Monoclinic Bi4STe5 from first principles

The starting structure is a calculated one, made by putting other elements into a structure from the Materials Project or the Crystallography Open Database and relaxing it with the learned potential PET-OMat.

VASP relaxed the cell in r2SCAN+D3(BJ), with PBE PAW potentials (S, Te, Bi_d), a 450 eV cutoff, Gaussian smearing of 0.02 eV. That geometry also served for the hybrid HSE06+D3(BJ) (VASP).

Computing times, on virtual CPUs of a shared Intel Xeon server
Method | k-points | One run
r2SCAN+D3(BJ) (VASP) | 5×3×5 | not given
r2SCAN+D3(BJ) (GPAW) | 5×3×5 | 11 min on 8 CPUs
r2SCAN-L (VASP) | 5×3×5 | not given
GLLB-SC (GPAW) | 5×3×5 | 6.6 min on 2 CPUs
HSEsol (VASP) | 3×2×3 | not given
HSE06+D3(BJ) (VASP) | 3×2×3 | not given
One run is the wall time to compute the 10-atom cell from scratch, at fixed geometry with those k-points, plus any analysis of its bands, orbitals and charges, which differs between methods.

Spin-orbit coupling is left out of the properties listed below, though the crystal holds Bi and Te. The formation energy's elemental references include the S8 molecule.

Property | Method and value
Band gap (eV) | r2SCAN+D3(BJ) gives 0.70, HSE06+D3(BJ) gives 0.89
Formation energy (eV/atom) | r2SCAN+D3(BJ) gives −0.281
Volume per atom (Å³) | r2SCAN+D3(BJ) gives 33.63
Harmonic-mean electron mass (m_e) | r2SCAN+D3(BJ) gives 0.172

In r2SCAN+D3(BJ) the gap is direct; the valence edge is mainly Te p; the conduction edge is mainly Bi p. The tight-binding model GFN1-xTB disagrees on the volume per atom, giving 28.81 Å³. Rev-vdW-DF2 in the program VASP disagrees on the band gap, giving 0.31 eV.

At 0 K, the machine-learned potential MACE-MPA-0+D3(BJ) finds no imaginary vibration in a supercell of 80 atoms.

The crystal is monoclinic, Cm (No. 8), with a = 20.894 Å, b = 4.332 Å, c = 7.489 Å, β = 97.0°. Its sites are S 2a (0.4333, 0, 0.818); Te 2a (0.0969, 0, 0.705), 2a (0.2796, 0, 0.097), 2a (0.5933, 0, 0.207), 2a (0.7805, 0, 0.608), 2a (0.9135, 0, 0.313); Bi 2a (0.9973, 0, 0.999), 2a (0.1983, 0, 0.408), 2a (0.4948, 0, 0.519), 2a (0.6939, 0, 0.908).